Crystal record: Ce2FeNiN (P4/mmm)

Ce2FeNiN was derived from La2CoNiN (P4/mmm) by replacing La by Ce, then replacing Co by Fe.

Our DFT code relaxed the cell in PBEsol, with our DFT code's soft PAW datasets, plane waves to 420 eV, Gaussian smearing of 0.1 eV. That geometry also served for PBEsol+SOC (VASP). A copy was also relaxed with the hybrid HSE06 (our DFT code) and the machine-learned potential MACE-MPA-0.

Computing times, on virtual CPUs of a shared AMD EPYC server
Method | k-points | One run
PBEsol (our DFT code) | 7×7×10 | 26 s on 1 CPU
PBEsol+SOC (VASP) | 7×7×10 | not given
r2SCAN (our DFT code) | 7×7×10 | 30 s on 1 CPU
rMS-RPBEl (VASP) | 7×7×10 | not given
HSE06 (our DFT code) | 6×6×8 | 3.1 min on 16 CPUs
MACE-MPA-0 | n/a | under 1 s on 1 CPU
One run is the wall time to compute the 5-atom cell from scratch, at fixed geometry with those k-points, plus any analysis of its bands, orbitals and charges, which differs between methods.

A machine-learned potential finds that this structure, once disturbed, distorts and gains at least 7 meV per atom. The properties listed below are for a state with no moment on Fe or Ni. HSE06 tends to make a metal's bands too wide and its moments too large, so a GGA is often nearer to measurement. The density of states is a broadened average over interpolated bands, and can be 20% or more from the value at the Fermi level itself.

The crystal is tetragonal (P4/mmm). Its primitive cell in POSCAR format:
Ce2FeNiN
1.0
4.877 0 0
0 4.877 0
0 0 3.5155
N Fe Ni Ce
1 1 1 2
Direct
0 0 0.5
0 0 0
0.5 0.5 0
0 0.5 0.5
0.5 0 0.5

At 0 K, PBEsol finds it unstable, with imaginary vibration at the zone centre (down to 63i cm⁻¹).

Property | Method and value
Formation energy (eV/atom) | PBEsol gives −0.566, HSE06 gives −0.273, MACE-MPA-0 gives −0.544
Volume per atom (Å³) | PBEsol gives 16.72, HSE06 gives 16.68, MACE-MPA-0 gives 17.61
Bulk modulus (GPa) | PBEsol gives 129, MACE-MPA-0 gives 83
Density of states at E_F (states/eV per atom) | PBEsol gives 1.95, HSE06 gives 0.89, PBEsol+SOC gives 2.13
Shear modulus (GPa) | PBEsol gives 30, MACE-MPA-0 gives 22
Highest phonon at Γ (cm⁻¹) | PBEsol gives 894, MACE-MPA-0 gives 688

It has no band gap in PBEsol, and the states at the Fermi level are mainly Ce f. It has none in HSE06 either. The hybrid HSE06 in the program VASP has no result, as it failed a test of convergence.